Relaxed structures: YPd4P2

In YPd4P2, one Pd atom in 16 (site 2 of 2) was replaced by Ni or Ag. All runs used one cell of 28 atoms, in which the atoms and the lattice relaxed.

YPd4P2 (C2/m), relaxed in r2SCAN:
{"group": "C2/m", "cell": {"a": 4.114, "b": 13.099, "c": 4.15, "beta": 90.02}, "sites": [["P", "4h", 0, 0.4155, 0.5], ["Pd", "4g", 0, 0.3295, 0], ["Pd", "4h", 0, 0.1741, 0.5], ["Y", "2a", 0, 0, 0]]}

YPd4P2 (C2/m), relaxed in PBEsol:
{"group": "C2/m", "cell": {"a": 4.071, "b": 13.073, "c": 4.096, "beta": 90.01}, "sites": [["P", "4h", 0, 0.4154, 0.5], ["Pd", "4g", 0, 0.3285, 0], ["Pd", "4h", 0, 0.1745, 0.5], ["Y", "2a", 0, 0, 0]]}

YPd4P2 (C2/m), relaxed in r2SCAN+rVV10:
{"group": "C2/m", "cell": {"a": 4.093, "b": 13.082, "c": 4.127, "beta": 90.02}, "sites": [["P", "4h", 0, 0.4157, 0.5], ["Pd", "4g", 0, 0.329, 0], ["Pd", "4h", 0, 0.1744, 0.5], ["Y", "2a", 0, 0, 0]]}

Ni substituting for Pd (site 2 of 2) in YPd4P2 (C2/m), 1 in 16, relaxed in r2SCAN:
28
Lattice="2.0391 -6.5202 4.1561 2.0391 6.5202 4.1561 -8.1605 0 0.0021" pbc="T T T"
Pd -4.095 -2.315 2.08
Pd 0.014 -2.315 2.077
P -6.121 -1.124 2.08
P -2.041 -1.124 2.079
P -6.121 1.085 2.08
P -2.041 1.084 2.079
Pd -4.079 2.273 2.068
Pd -0.003 2.273 2.09
Pd -6.127 -2.248 4.144
Y -2.045 -6.516 4.154
Pd -4.101 -4.289 4.16
Pd 0.018 -4.292 4.16
Pd -2.035 -2.22 4.161
Y -4.084 0.003 4.169
Y 0.003 0.004 4.159
Pd -6.101 2.231 4.156
Pd -2.06 2.228 4.154
Pd -4.076 4.272 4.172
Pd -0.007 4.3 4.153
Pd -4.082 -2.276 6.236
Pd -0.002 -2.247 6.235
P -2.057 -1.074 6.247
P 2.054 -1.074 6.223
P -2.15 1.169 6.236
P 2.147 1.169 6.234
Pd -0.002 2.239 6.235
Ni -4.082 2.262 6.236
Y -4.08 0.003 8.303

Ni substituting for Pd (site 2 of 2) in YPd4P2 (C2/m), 1 in 16, relaxed in PBEsol:
28
Lattice="2.019 -6.512 4.1003 2.019 6.512 4.1003 -8.0788 0 0.0014" pbc="T T T"
Pd 0.012 -2.312 2.049
Pd -4.038 2.274 2.04
Pd -4.052 -2.312 2.052
P -6.059 -1.119 2.051
P -2.02 -1.121 2.051
P -6.059 1.087 2.051
P -2.02 1.085 2.051
Pd -0.002 2.274 2.062
Y -2.023 -6.508 4.099
Pd -4.061 -4.272 4.102
Pd 0.019 -4.275 4.103
Pd -6.064 -2.255 4.089
Pd -2.016 -2.231 4.104
Y -4.042 0.005 4.115
Y 0.002 0.004 4.103
Pd -6.039 2.24 4.101
Pd -2.04 2.237 4.099
Pd -4.036 4.257 4.114
Pd -0.005 4.281 4.098
P 2.03 -1.077 6.14
Pd -4.04 -2.277 6.152
Pd -0.001 -2.255 6.151
P -2.032 -1.077 6.162
P -2.121 1.16 6.151
P 2.119 1.16 6.151
Pd -0.001 2.241 6.151
Ni -4.04 2.27 6.152
Y -4.038 0.005 8.189

Ni substituting for Pd (site 2 of 2) in YPd4P2 (C2/m), 1 in 16, relaxed in r2SCAN+rVV10:
28
Lattice="2.0294 -6.5122 4.133 2.0294 6.5122 4.133 -8.1207 0 0.0016" pbc="T T T"
Pd -4.075 -2.315 2.068
Pd 0.014 -2.315 2.066
P -6.091 -1.119 2.068
P -2.031 -1.119 2.067
P -6.091 1.082 2.068
P -2.031 1.08 2.067
Pd -4.059 2.274 2.055
Pd -0.002 2.274 2.079
Pd -4.082 -4.277 4.136
Pd 0.019 -4.28 4.137
Pd -6.096 -2.252 4.12
Pd -2.026 -2.225 4.137
Y -4.064 0.002 4.143
Y 0.003 0.004 4.137
Pd -6.07 2.235 4.133
Pd -2.051 2.232 4.131
Pd -4.056 4.26 4.148
Pd -0.006 4.287 4.13
Pd -4.062 -2.276 6.201
Pd -0.001 -2.25 6.2
P -2.046 -1.07 6.212
P 2.044 -1.07 6.188
P -2.139 1.163 6.2
P 2.136 1.163 6.2
Pd -0.001 2.24 6.2
Ni -4.062 2.266 6.201
Y -4.059 0.002 8.259
Y -0.005 0.004 8.263

Ag substituting for Pd (site 2 of 2) in YPd4P2 (C2/m), 1 in 16, relaxed in r2SCAN:
28
Lattice="2.0576 -6.6261 4.127 2.0576 6.6261 4.127 -8.2319 0 0.0008" pbc="T T T"
Y -4.111 -0.001 0.003
Pd 0 2.301 2.042
Pd -4.102 -2.256 2.066
Pd -0.014 -2.256 2.061
P -6.174 -1.074 2.064
P -2.058 -1.086 2.064
P -6.174 1.145 2.064
P -2.058 1.134 2.064
Pd -4.117 2.301 2.086
Pd -4.117 -4.382 4.099
Pd 0.002 -4.378 4.101
Pd -2.059 -2.273 4.115
Pd 2.059 -2.234 4.13
Y -4.11 -0.014 4.137
Y -0.006 -0.001 4.125
Pd -4.118 4.392 4.125
Pd 0 4.353 4.14
Y 2.052 6.612 4.118
Pd -2.06 2.248 4.153
Pd 2.059 2.244 4.156
Pd -0.001 -2.353 6.191
Pd -4.117 -2.336 6.191
P -2.046 -1.165 6.175
P 2.045 -1.165 6.207
P -2.009 1.047 6.188
P 2.008 1.047 6.194
Pd -0.001 2.322 6.191
Ag -4.117 2.456 6.191

Ag substituting for Pd (site 2 of 2) in YPd4P2 (C2/m), 1 in 16, relaxed in PBEsol:
28
Lattice="2.0371 -6.6027 4.0766 2.0371 6.6027 4.0766 -8.1497 0 0.0006" pbc="T T T"
Y -4.07 -0.001 0.002
Pd -4.064 -2.259 2.042
Pd -0.011 -2.259 2.035
P -6.112 -1.078 2.039
P -2.038 -1.087 2.038
P -6.112 1.137 2.039
P -2.038 1.131 2.038
Pd 0 2.298 2.017
Pd -4.075 2.298 2.06
Pd -4.071 -4.352 4.053
Pd -0.003 -4.347 4.054
Pd -2.038 -2.275 4.066
Pd 2.038 -2.242 4.078
Y -4.07 -0.012 4.087
Y -0.006 -0.001 4.075
Pd -2.035 2.255 4.1
Pd 2.033 2.251 4.101
Pd 0 4.328 4.087
Pd -4.076 4.361 4.075
Pd -4.075 -2.333 6.115
Pd 0 -2.345 6.115
P -2.03 -1.157 6.101
P 2.029 -1.157 6.129
P -1.989 1.054 6.113
P 1.988 1.054 6.117
Pd 0 2.322 6.115
Ag -4.075 2.427 6.115
Y 4.069 -0.012 8.143

Ag substituting for Pd (site 2 of 2) in YPd4P2 (C2/m), 1 in 16, relaxed in r2SCAN+rVV10:
28
Lattice="2.0478 -6.6141 4.1048 2.0478 6.6141 4.1048 -8.1924 0 0.0006" pbc="T T T"
Y -4.091 -0.001 0.003
Pd 0 2.301 2.032
Pd -4.083 -2.259 2.055
Pd -0.013 -2.259 2.05
P -6.144 -1.071 2.053
P -2.048 -1.082 2.053
P -6.144 1.139 2.053
P -2.048 1.129 2.053
Pd -4.097 2.301 2.073
Pd -4.097 -4.365 4.078
Pd 0.001 -4.361 4.08
Pd -2.049 -2.276 4.093
Pd 2.049 -2.239 4.108
Y -4.091 -0.013 4.115
Y -0.005 -0.001 4.103
Pd 2.048 2.249 4.132
Pd -2.05 2.253 4.131
Pd 0 4.338 4.117
Pd -4.098 4.376 4.103
P -2.037 -1.159 6.142
Pd 0 -2.351 6.157
Pd -4.097 -2.336 6.158
P 2.037 -1.159 6.173
P -2 1.045 6.155
P 1.999 1.045 6.16
Pd 0 2.322 6.157
Ag -4.097 2.449 6.158
Y 4.09 -0.013 8.199
